Computed properties of Cd6MgMnS4Se4 (P2/m)

Cd6MgMnS4Se4 was modelled from Cd3ZnS2Se2 (R-3m; itself made from CdS by substitution) by replacing Zn by Mn, then replacing 50% of the Mn by Mg in an ordered pattern.

We optimised the atoms and lattice with plane-wave PBEsol in VASP, keeping the symmetry. For comparison we relaxed it with the machine-learned potential PET-OMat-S and r2SCAN (VASP).

Computing times, on virtual CPUs of a shared Intel Xeon server
Method | k-points | One run
PBEsol (VASP) | 8×5×3 | not given
r2SCAN (VASP) | 8×5×3 | not given
HSE06 (VASP) | 5×3×2 | not given
PET-OMat-S | n/a | under 1 s on 1 CPU
PBEsol+DMFT (w2dynamics) | 10×6×4 | 17 min on 16 CPUs
One run is the wall time to compute the 16-atom cell from scratch, at fixed geometry with those k-points, plus any analysis of its bands, orbitals and charges, which differs between methods. DMFT's k-points and times are for primitive cells, which can have fewer atoms, and one run covers its bands and all the iterations of its loop.

The formation energy's elemental references include antiferromagnetic fcc Mn and the S8 molecule. The spins were started parallel, and another order may lie lower.

Property | Method and value
Formation energy (eV/atom) | PBEsol gives −0.570, PET-OMat-S gives −0.572, r2SCAN gives −0.805
Spin moment per atom (μB) | PBEsol gives 0.30, r2SCAN gives 0.31
Volume per atom (Å³) | PBEsol gives 20.37, PET-OMat-S gives 21.44, r2SCAN gives 21.04
Bulk modulus (GPa) | PET-OMat-S gives 64

It has no band gap in PBEsol, and the states at the Fermi level are mainly Se p and Mn d. VdW-DF2 in the program VASP disagrees on the volume per atom, giving 23.52 Å³. Dynamical mean-field theory (PBEsol+DMFT in w2dynamics; U = 6 eV and J = 0.76 eV on Mn d; a static U of 3 eV on S p and 3 eV on Se p) describes the paramagnet at 600 K. Such results depend on U and J, and a gap is typically 0.6 eV off. The paramagnet is an insulator, whose states are 15% Mn d just below the gap and 1% just above. It has a gap of about 0.4 eV and unscreened d moments of up to 4.5 μB.

At 0 K, PET-OMat-S finds no imaginary vibration in a supercell of 64 atoms.

The crystal is monoclinic (P2/m). Its primitive cell in POSCAR format:
Cd6MgMnS4Se4
1.0
-1.9248 -3.3339 0
-5.7941 3.3452 0.0034
1.9369 -1.1183 -12.6555
S Mg Mn Se Cd
4 1 1 4 6
Direct
0.5 0.8744 0.1219
0 0.3786 0.1243
0.5 0.1256 0.8781
0 0.6214 0.8757
0.5 0 0.5
0 0.5 0.5
0 0.128 0.3782
0.5 0.6191 0.3839
0 0.872 0.6218
0.5 0.3809 0.6161
0 0 0
0.5 0.5 0
0 0.7494 0.2452
0.5 0.2467 0.2426
0 0.2506 0.7548
0.5 0.7533 0.7574